Relaxed structures: MgZn3Se4

In MgZn3Se4, every Zn atom was replaced by Be or Pb. Each began in the structure of MgZn3Se4, and the atoms and the lattice relaxed within its symmetry.

MgZn3Se4 (P-43m), relaxed in PBEsol (VASP):
{"group": "P-43m", "cell": {"a": 5.713}, "sites": [["Mg", "1a", 0, 0, 0], ["Se", "4e", 0.2569, 0.2569, 0.2569], ["Zn", "3c", 0, 0.5, 0.5]]}

MgZn3Se4 (P-43m), relaxed in WC (GPAW):
{"group": "P-43m", "cell": {"a": 5.711}, "sites": [["Mg", "1a", 0, 0, 0], ["Se", "4e", 0.2571, 0.2571, 0.2571], ["Zn", "3c", 0, 0.5, 0.5]]}

MgZn3Se4 (P-43m), relaxed in r2SCAN (GPAW):
{"group": "P-43m", "cell": {"a": 5.729}, "sites": [["Mg", "1a", 0, 0, 0], ["Se", "4e", 0.2565, 0.2565, 0.2565], ["Zn", "3c", 0, 0.5, 0.5]]}

MgZn3Se4 (P-43m), relaxed in mBEEF (VASP):
{"group": "P-43m", "cell": {"a": 5.799}, "sites": [["Mg", "1a", 0, 0, 0], ["Se", "4e", 0.255, 0.255, 0.255], ["Zn", "3c", 0, 0.5, 0.5]]}

MgZn3Se4 (P-43m), relaxed in LDA (SIESTA):
{"group": "P-43m", "cell": {"a": 5.707}, "sites": [["Mg", "1a", 0, 0, 0], ["Se", "4e", 0.2563, 0.2563, 0.2563], ["Zn", "3c", 0, 0.5, 0.5]]}

MgBe3Se4 (P-43m), relaxed in PBEsol (VASP):
{"group": "P-43m", "cell": {"a": 5.347}, "sites": [["Be", "3c", 0, 0.5, 0.5], ["Mg", "1a", 0, 0, 0], ["Se", "4e", 0.2677, 0.2677, 0.2677]]}

MgBe3Se4 (P-43m), relaxed in WC (GPAW):
{"group": "P-43m", "cell": {"a": 5.354}, "sites": [["Be", "3c", 0, 0.5, 0.5], ["Mg", "1a", 0, 0, 0], ["Se", "4e", 0.2675, 0.2675, 0.2675]]}

MgBe3Se4 (P-43m), relaxed in mBEEF (VASP):
{"group": "P-43m", "cell": {"a": 5.36}, "sites": [["Be", "3c", 0, 0.5, 0.5], ["Mg", "1a", 0, 0, 0], ["Se", "4e", 0.2665, 0.2665, 0.2665]]}

MgPb3Se4 (P-43m), unstable to distortion according to a learned potential, relaxed in WC (GPAW):
{"group": "P-43m", "cell": {"a": 6.568}, "sites": [["Mg", "1a", 0, 0, 0], ["Pb", "3c", 0, 0.5, 0.5], ["Se", "4e", 0.2295, 0.2295, 0.2295]]}

MgPb3Se4 (P-43m), unstable to distortion according to a learned potential, relaxed in r2SCAN (GPAW):
{"group": "P-43m", "cell": {"a": 6.611}, "sites": [["Mg", "1a", 0, 0, 0], ["Pb", "3c", 0, 0.5, 0.5], ["Se", "4e", 0.2283, 0.2283, 0.2283]]}

MgPb3Se4 (P-43m), unstable to distortion according to a learned potential, relaxed in mBEEF (VASP):
{"group": "P-43m", "cell": {"a": 6.622}, "sites": [["Mg", "1a", 0, 0, 0], ["Pb", "3c", 0, 0.5, 0.5], ["Se", "4e", 0.228, 0.228, 0.228]]}

MgPb3Se4 (P-43m), unstable to distortion according to a learned potential, relaxed in HSE06 (VASP):
{"group": "P-43m", "cell": {"a": 6.624}, "sites": [["Mg", "1a", 0, 0, 0], ["Pb", "3c", 0, 0.5, 0.5], ["Se", "4e", 0.2285, 0.2285, 0.2285]]}

MgPb3Se4 (P-43m), unstable to distortion according to a learned potential, relaxed in LDA (SIESTA):
{"group": "P-43m", "cell": {"a": 6.559}, "sites": [["Mg", "1a", 0, 0, 0], ["Pb", "3c", 0, 0.5, 0.5], ["Se", "4e", 0.2296, 0.2296, 0.2296]]}
